Relaxed structures: Fe2Co2PdNi3

Biaxial strain was applied to Fe2Co2PdNi3 in the (001) plane. Positive strain is tensile. Indices refer to the conventional cell of the ordered crystal (Pmm2). On the tetragonal axes of the simpler crystal in which Co and Ni aren't told apart, (001) is of the type {001}. The atoms and the rest of the lattice relaxed, so that the only stress is the imposed one.

Fe2Co2PdNi3 (Pmm2), +1% biaxial strain in the (001) plane, spin-polarized, relaxed in PBEsol (VASP):
{"group": "Pmm2", "cell": {"a": 3.595, "b": 3.604, "c": 6.962}, "sites": [["Co", "1c", 0.5, 0, 0.2627], ["Co", "1d", 0.5, 0.5, 0.4982], ["Fe", "1a", 0, 0, 0.0039], ["Fe", "1a", 0, 0, 0.4984], ["Ni", "1b", 0, 0.5, 0.258], ["Ni", "1b", 0, 0.5, 0.739], ["Ni", "1c", 0.5, 0, 0.7396], ["Pd", "1d", 0.5, 0.5, 0.0002]]}

Fe2Co2PdNi3 (Pmm2), +2% biaxial strain in the (001) plane, spin-polarized, relaxed in PBEsol (VASP):
{"group": "Pmm2", "cell": {"a": 3.631, "b": 3.64, "c": 6.877}, "sites": [["Co", "1c", 0.5, 0, 0.2631], ["Co", "1d", 0.5, 0.5, 0.4981], ["Fe", "1a", 0, 0, 0.0042], ["Fe", "1a", 0, 0, 0.4983], ["Ni", "1b", 0, 0.5, 0.2582], ["Ni", "1b", 0, 0.5, 0.7386], ["Ni", "1c", 0.5, 0, 0.7394], ["Pd", "1d", 0.5, 0.5, 0.0001]]}

Fe2Co2PdNi3 (Pmm2), +3% biaxial strain in the (001) plane, spin-polarized, relaxed in PBEsol (VASP):
{"group": "Pmm2", "cell": {"a": 3.666, "b": 3.676, "c": 6.789}, "sites": [["Co", "1c", 0.5, 0, 0.2636], ["Co", "1d", 0.5, 0.5, 0.4981], ["Fe", "1a", 0, 0, 0.0045], ["Fe", "1a", 0, 0, 0.4983], ["Ni", "1b", 0, 0.5, 0.2585], ["Ni", "1b", 0, 0.5, 0.7382], ["Ni", "1c", 0.5, 0, 0.739], ["Pd", "1d", 0.5, 0.5, 0.9999]]}

Fe2Co2PdNi3 (Pmm2), +3% biaxial strain in the (001) plane, other dimensions held, spin-polarized, relaxed in PBEsol (VASP):
{"group": "Pmm2", "cell": {"a": 3.666, "b": 3.676, "c": 7.044}, "sites": [["Co", "1c", 0.5, 0, 0.2634], ["Co", "1d", 0.5, 0.5, 0.4977], ["Fe", "1a", 0, 0, 0.0047], ["Fe", "1a", 0, 0, 0.4983], ["Ni", "1b", 0, 0.5, 0.258], ["Ni", "1b", 0, 0.5, 0.7384], ["Ni", "1c", 0.5, 0, 0.7393], ["Pd", "1d", 0.5, 0.5, 0.0001]]}
